Nb2SeC (Imm2)

Nb2SeC was modelled from Nb2SC (Imm2; itself made from NbP by substitution) by replacing S by Se.

The DFT code relaxed the cell in PBEsol, with the DFT code's soft PAW datasets, plane waves to 420 eV, Gaussian smearing of 0.1 eV. A copy was also relaxed with the machine-learned potential SevenNet-0.

Computing times, on virtual CPUs of a shared Intel Xeon (Granite Rapids) server
Method | k-points | One run
PBEsol | 13×13×13 | 2.5 min on 1 CPU
r2SCAN | 13×13×13 | 2 min on 1 CPU
HSE06 | 7×7×7 | 2.4 min on 2 CPUs
SevenNet-0 | n/a | under 1 s on 1 CPU
One run is the wall time to compute the 4-atom cell from scratch, at fixed geometry with those k-points, plus any analysis of its bands, orbitals and charges, which differs between methods.

The density of states is a broadened average over interpolated bands, and can be 20% or more from the value at the Fermi level itself. The formation energy's elemental references include diamond-cubic C. The Fermi velocity is from interpolated bands, which at times puts it 10 to 20% too low.

Orthorhombic, Imm2 (No. 44), with a = 3.093 Å, b = 3.236 Å, c = 11.360 Å
C 2b (0, 1/2, 0.1665)
Se 2a (0, 0, 0.9141)
Nb 2a (0, 0, 0.5211), 2b (1/2, 0, 0.2332)

At 0 K, SevenNet-0 finds no imaginary vibration in a supercell of 32 atoms.

Property | PBEsol | SevenNet-0
Formation energy (eV/atom) | −0.480 | −0.423
Volume per atom (Å³) | 14.21 | 15.16
Bulk modulus (GPa) | n/a | 171
Density of states at E_F (states/eV per atom) | 0.22 | n/a
Mean Fermi velocity (10⁵ m/s) | 3.7 | n/a

It has no band gap in PBEsol, and the states at the Fermi level are mainly Nb d.